Relaxed structures: SnSi7

Biaxial strain was applied to SnSi7 in the (001) plane. Positive strain is tensile. The atoms and the rest of the lattice relaxed, so that the only stress is the imposed one.

SnSi7 (P-4m2), relaxed in r2SCAN (VASP):
{"group": "P-4m2", "cell": {"a": 3.94, "c": 11.189}, "sites": [["Si", "1d", 0, 0, 0.5], ["Si", "2f", 0.5, 0.5, 0.2612], ["Si", "2g", 0, 0.5, 0.3807], ["Si", "2g", 0, 0.5, 0.8563], ["Sn", "1a", 0, 0, 0]]}

SnSi7 (P-4m2), relaxed in rSCAN (VASP):
{"group": "P-4m2", "cell": {"a": 3.937, "c": 11.18}, "sites": [["Si", "1d", 0, 0, 0.5], ["Si", "2f", 0.5, 0.5, 0.2613], ["Si", "2g", 0, 0.5, 0.3808], ["Si", "2g", 0, 0.5, 0.8561], ["Sn", "1a", 0, 0, 0]]}

SnSi7 (P-4m2), -1.2% biaxial strain in the (001) plane, relaxed in r2SCAN (VASP):
{"group": "P-4m2", "cell": {"a": 3.892, "c": 11.29}, "sites": [["Si", "1d", 0, 0, 0.5], ["Si", "2f", 0.5, 0.5, 0.2612], ["Si", "2g", 0, 0.5, 0.3807], ["Si", "2g", 0, 0.5, 0.8562], ["Sn", "1a", 0, 0, 0]]}

SnSi7 (P-4m2), -1.2% biaxial strain in the (001) plane, relaxed in PBEsol (VASP):
{"group": "P-4m2", "cell": {"a": 3.889, "c": 11.269}, "sites": [["Si", "1d", 0, 0, 0.5], ["Si", "2f", 0.5, 0.5, 0.2612], ["Si", "2g", 0, 0.5, 0.3807], ["Si", "2g", 0, 0.5, 0.8563], ["Sn", "1a", 0, 0, 0]]}

SnSi7 (P-4m2), -1.2% biaxial strain in the (001) plane, relaxed in rSCAN (VASP):
{"group": "P-4m2", "cell": {"a": 3.89, "c": 11.282}, "sites": [["Si", "1d", 0, 0, 0.5], ["Si", "2f", 0.5, 0.5, 0.2613], ["Si", "2g", 0, 0.5, 0.3807], ["Si", "2g", 0, 0.5, 0.8561], ["Sn", "1a", 0, 0, 0]]}

SnSi7 (P-4m2), +1.2% biaxial strain in the (001) plane, relaxed in r2SCAN (VASP):
{"group": "P-4m2", "cell": {"a": 3.987, "c": 11.086}, "sites": [["Si", "1d", 0, 0, 0.5], ["Si", "2f", 0.5, 0.5, 0.2613], ["Si", "2g", 0, 0.5, 0.3807], ["Si", "2g", 0, 0.5, 0.8563], ["Sn", "1a", 0, 0, 0]]}

SnSi7 (P-4m2), +1.2% biaxial strain in the (001) plane, relaxed in PBEsol (VASP):
{"group": "P-4m2", "cell": {"a": 3.983, "c": 11.044}, "sites": [["Si", "1d", 0, 0, 0.5], ["Si", "2f", 0.5, 0.5, 0.2615], ["Si", "2g", 0, 0.5, 0.3807], ["Si", "2g", 0, 0.5, 0.8561], ["Sn", "1a", 0, 0, 0]]}

SnSi7 (P-4m2), +1.2% biaxial strain in the (001) plane, relaxed in rSCAN (VASP):
{"group": "P-4m2", "cell": {"a": 3.985, "c": 11.08}, "sites": [["Si", "1d", 0, 0, 0.5], ["Si", "2f", 0.5, 0.5, 0.2614], ["Si", "2g", 0, 0.5, 0.3808], ["Si", "2g", 0, 0.5, 0.8562], ["Sn", "1a", 0, 0, 0]]}

SnSi7 (P-4m2), +2.4% biaxial strain in the (001) plane, relaxed in r2SCAN (VASP):
{"group": "P-4m2", "cell": {"a": 4.034, "c": 10.983}, "sites": [["Si", "1d", 0, 0, 0.5], ["Si", "2f", 0.5, 0.5, 0.2614], ["Si", "2g", 0, 0.5, 0.3808], ["Si", "2g", 0, 0.5, 0.8563], ["Sn", "1a", 0, 0, 0]]}

SnSi7 (P-4m2), +2.4% biaxial strain in the (001) plane, relaxed in PBEsol (VASP):
{"group": "P-4m2", "cell": {"a": 4.031, "c": 10.923}, "sites": [["Si", "1d", 0, 0, 0.5], ["Si", "2f", 0.5, 0.5, 0.2616], ["Si", "2g", 0, 0.5, 0.3808], ["Si", "2g", 0, 0.5, 0.856], ["Sn", "1a", 0, 0, 0]]}

SnSi7 (P-4m2), +2.4% biaxial strain in the (001) plane, relaxed in rSCAN (VASP):
{"group": "P-4m2", "cell": {"a": 4.032, "c": 10.978}, "sites": [["Si", "1d", 0, 0, 0.5], ["Si", "2f", 0.5, 0.5, 0.2615], ["Si", "2g", 0, 0.5, 0.3808], ["Si", "2g", 0, 0.5, 0.8561], ["Sn", "1a", 0, 0, 0]]}

SnSi7 (P-4m2), +2.4% biaxial strain in the (001) plane, other dimensions held, relaxed in r2SCAN (VASP):
{"group": "P-4m2", "cell": {"a": 4.034, "c": 11.188}, "sites": [["Si", "1d", 0, 0, 0.5], ["Si", "2f", 0.5, 0.5, 0.2612], ["Si", "2g", 0, 0.5, 0.3807], ["Si", "2g", 0, 0.5, 0.8565], ["Sn", "1a", 0, 0, 0]]}

SnSi7 (P-4m2), +2.4% biaxial strain in the (001) plane, other dimensions held, relaxed in PBEsol (VASP):
{"group": "P-4m2", "cell": {"a": 4.031, "c": 11.158}, "sites": [["Si", "1d", 0, 0, 0.5], ["Si", "2f", 0.5, 0.5, 0.2614], ["Si", "2g", 0, 0.5, 0.3807], ["Si", "2g", 0, 0.5, 0.8564], ["Sn", "1a", 0, 0, 0]]}

SnSi7 (P-4m2), +2.4% biaxial strain in the (001) plane, other dimensions held, relaxed in rSCAN (VASP):
{"group": "P-4m2", "cell": {"a": 4.032, "c": 11.18}, "sites": [["Si", "1d", 0, 0, 0.5], ["Si", "2f", 0.5, 0.5, 0.2613], ["Si", "2g", 0, 0.5, 0.3807], ["Si", "2g", 0, 0.5, 0.8564], ["Sn", "1a", 0, 0, 0]]}
